Sc3Ru2Cu (P4/mmm)

Sc3Ru2Cu was modelled from Ti3Ru2Cu (P4/mmm) by replacing Ti by Sc.

r2SCAN: meta-GGA DFT (our DFT code), gave the structure
PBEsol: plane-wave DFT (our DFT code), relaxed for itself

Computing times, on virtual CPUs of a shared AMD EPYC server
Method | k-points | One run
r2SCAN (our DFT code) | 13×13×4 | 51 s on 1 CPU
PBEsol (our DFT code) | 13×13×4 | 40 s on 1 CPU
OFR2 (VASP) | 13×13×4 | not given
TPSS (VASP) | 13×13×4 | not given
HSE06 (our DFT code) | 11×11×3 | 43 s on 4 CPUs
HSE12 (our DFT code) | 11×11×3 | 61 s on 4 CPUs
One run is the wall time to compute the 6-atom cell from scratch, at fixed geometry with those k-points, plus any analysis of its bands, orbitals and charges, which differs between methods.

The plasma energy is the unscreened one, from the bands' slopes on the Fermi surface, which was sampled on a fine grid of its own, and not on the k-mesh. It is not the plasmon's energy, which is shifted by transitions between bands. Among metals that have been measured, Drude fits to optical data mostly come within 10% of such values for simple and noble metals. They are up to about 40% lower for transition metals and their compounds, and lower still for strongly correlated ones. The mean over directions is a root mean square. The resistivity is only the part that phonons cause in a perfect, ordered crystal, by the Boltzmann equation with harmonic phonons and no thermal expansion. In tests, half of 74 compounds measured 1.1 to 2 times r2SCAN's value, or 1.2 to 2.1 times PBEsol's, in part from their defects. A quarter measured more, carbides often several times as much, and a few about a third less than was computed. The mean over directions is the inverse of the mean conductivity, and is near a polycrystal's value.

data_Sc3Ru2Cu
_symmetry_space_group_name_H-M 'P4/mmm'
_symmetry_Int_Tables_number 123
_cell_length_a 3.238
_cell_length_b 3.238
_cell_length_c 9.459
_cell_angle_alpha 90
_cell_angle_beta 90
_cell_angle_gamma 90
loop_
_atom_site_label
_atom_site_fract_x
_atom_site_fract_y
_atom_site_fract_z
Sc1 0 0 0
Sc2 0 0 0.3258
Cu1 0.5 0.5 0.5
Ru1 0.5 0.5 0.172

Property | r2SCAN | PBEsol
Formation energy (eV/atom) | −0.552 | −0.487
Volume per atom (Å³) | 16.52 | 16.10
Resistivity from phonons at 300 K (mean over directions), in μΩ cm | 10.1 | 9.7
Drude plasma energy (mean over directions), in eV | 4.88 | 4.90

It has no band gap in r2SCAN. It has none in HSE06 or HSE12 either.

At 0 K, r2SCAN finds no imaginary vibration in a supercell of 192 atoms.